Relaxed structures: ThSi2

Films of ThSi2 with (110) faces were cut to different thicknesses. Each has the bulk's composition, and bare surfaces. The in-plane lattice was held at the bulk's, and all atoms relaxed.

The (110) surface of ThSi2 (I41/amd), 4.3 Å film, relaxed in r2SCAN:
9
Lattice="5.8563 0 0 -2.9281 7.1861 0 0 0 15.8887" pbc="T T F"
Si 2.865 1.178 6.416
Si 0.063 6.008 6.416
Th 0 0 6.649
Si 4.392 2.327 7.944
Th 1.464 3.593 7.944
Si -1.464 4.859 7.944
Th 2.928 0 9.24
Si 0.063 1.178 9.473
Si 2.865 6.008 9.473

The (110) surface of ThSi2 (I41/amd), 4.3 Å film, relaxed in PBEsol:
9
Lattice="5.777 0 0 -2.8885 7.184 0 0 0 15.8887" pbc="T T F"
Si 2.81 1.184 6.439
Si 0.078 6 6.439
Th 0 0 6.658
Si 4.333 2.334 7.944
Th 1.444 3.592 7.944
Si -1.444 4.85 7.944
Th 2.889 0 9.231
Si 0.078 1.184 9.449
Si 2.81 6 9.449

The (110) surface of ThSi2 (I41/amd), 5.8 Å film, relaxed in r2SCAN:
12
Lattice="5.8563 0 0 -2.9281 7.1861 0 0 0 17.3331" pbc="T T F"
Si 2.844 1.166 6.487
Si 0.084 6.02 6.487
Th 0 0 6.711
Si 4.46 2.38 7.832
Si -1.531 4.806 7.832
Th 1.464 3.593 7.94
Th 2.928 0 9.393
Si -0.067 1.213 9.501
Si 2.995 5.973 9.501
Th -1.464 3.593 10.622
Si 1.548 2.427 10.846
Si 1.38 4.759 10.846

The (110) surface of ThSi2 (I41/amd), 5.8 Å film, relaxed in PBEsol:
12
Lattice="5.777 0 0 -2.8885 7.184 0 0 0 17.3331" pbc="T T F"
Si 2.785 1.166 6.517
Si 0.103 6.018 6.517
Th 0 0 6.738
Si 4.392 2.381 7.836
Si -1.504 4.803 7.836
Th 1.444 3.592 7.943
Th 2.889 0 9.39
Si -0.059 1.211 9.497
Si 2.948 5.973 9.497
Th -1.444 3.592 10.595
Si 1.547 2.426 10.816
Si 1.341 4.758 10.816

The (110) surface of ThSi2 (I41/amd), 7.2 Å film, relaxed in r2SCAN:
15
Lattice="5.8563 0 0 -2.9281 7.1861 0 0 0 18.7774" pbc="T T F"
Si 2.861 1.175 6.411
Si 0.067 6.011 6.411
Th 0 0 6.665
Si 4.409 2.372 7.857
Si -1.481 4.814 7.857
Th 1.464 3.593 7.998
Th 2.928 0 9.389
Si 0 1.199 9.389
Si 2.928 5.987 9.389
Th -1.464 3.593 10.779
Si 1.447 2.372 10.921
Si 1.481 4.814 10.921
Th 0 0 12.112
Si 2.995 1.175 12.366
Si -0.067 6.011 12.366

The (110) surface of ThSi2 (I41/amd), 7.2 Å film, relaxed in PBEsol:
15
Lattice="5.777 0 0 -2.8885 7.184 0 0 0 18.7774" pbc="T T F"
Si 2.799 1.177 6.45
Si 0.089 6.007 6.45
Th 0 0 6.687
Si 4.343 2.374 7.866
Si -1.454 4.81 7.866
Th 1.444 3.592 8.018
Th 2.889 0 9.389
Si 0 1.196 9.389
Si 2.889 5.988 9.389
Th -1.444 3.592 10.759
Si 1.434 2.374 10.911
Si 1.454 4.81 10.911
Th 0 0 12.09
Si 2.978 1.177 12.327
Si -0.089 6.007 12.327
